Computed properties of Nb4CrN5 (C2/m)

This crystal was derived from Nb4VN5 (C2/m; itself made from NbN by substitution) by replacing V by Cr.

Method
Structure relaxed by PBE in our DFT code. Also run on that structure: r2SCAN (our DFT code). Relaxed separately: the machine-learned potential PET-OMat-S.

Computing times, on virtual CPUs of a shared Intel Xeon (Granite Rapids) server
Method | k-points | Work | Runs | Total CPU time
PBE (our DFT code) | 10×10×10 | 4 cells of 10 atoms, relaxed | 30 | 1.7 h
r2SCAN (our DFT code) | 10×10×10 | 4 cells of 10 atoms, fixed geometry | 14 | 42 min
HSE06 (our DFT code) | 6×6×6 | 4 cells of 10 atoms, fixed geometry | 4 | 2.6 h
PET-OMat-S | n/a | 4 cells of 10 atoms, relaxed, with phonons and elastic constants | 229 | 1.1 min
This crystal was computed as one of a series. A total includes any relaxation, mostly from another method's geometry, and further runs for band edges, spin states, other properties or references, whose cells and meshes can differ.

A machine-learned potential finds that this structure, once disturbed, distorts and gains at least 33 meV per atom. Bulk Nb4CrN5 was computed with parallel spins. At its relaxed geometry under PBE, the lower of two antiparallel starts ends about 20 meV per magnetic atom higher, and no other order was tried.

Structure
The crystal is monoclinic (C2/m). Its primitive cell in POSCAR format:
Nb4CrN5
1.0
0 -3.09 0
-5.1283 1.545 0.011
-1.3841 1.545 -6.6041
N Cr Nb
5 1 4
Direct
0.0953 0.7747 0.4158
0.9047 0.2253 0.5842
0.6972 0.5989 0.7955
0.5 0 0
0.3028 0.4011 0.2045
0.5 0.5 0.5
0.3037 0.9076 0.6999
0.0892 0.2924 0.886
0.9108 0.7076 0.114
0.6963 0.0924 0.3001

Properties
Method | Formation energy (eV/atom) | Spin moment per atom (μB) | Volume per atom (Å³) | Bulk modulus (GPa)
PBE | −0.842 | 0.23 | 10.47 | n/a
PET-OMat-S | −0.824 | n/a | 10.63 | 250
r2SCAN | n/a | 0.25 | n/a | n/a

It has no band gap in PBE, and the states at the Fermi level are mainly Nb d and Cr d. Local-orbital PBE in the program SIESTA disagrees on the formation energy, giving −1.094 eV/atom.

Stability
At 0 K, PET-OMat-S finds it unstable, with imaginary vibration at the zone centre (down to 40i cm⁻¹).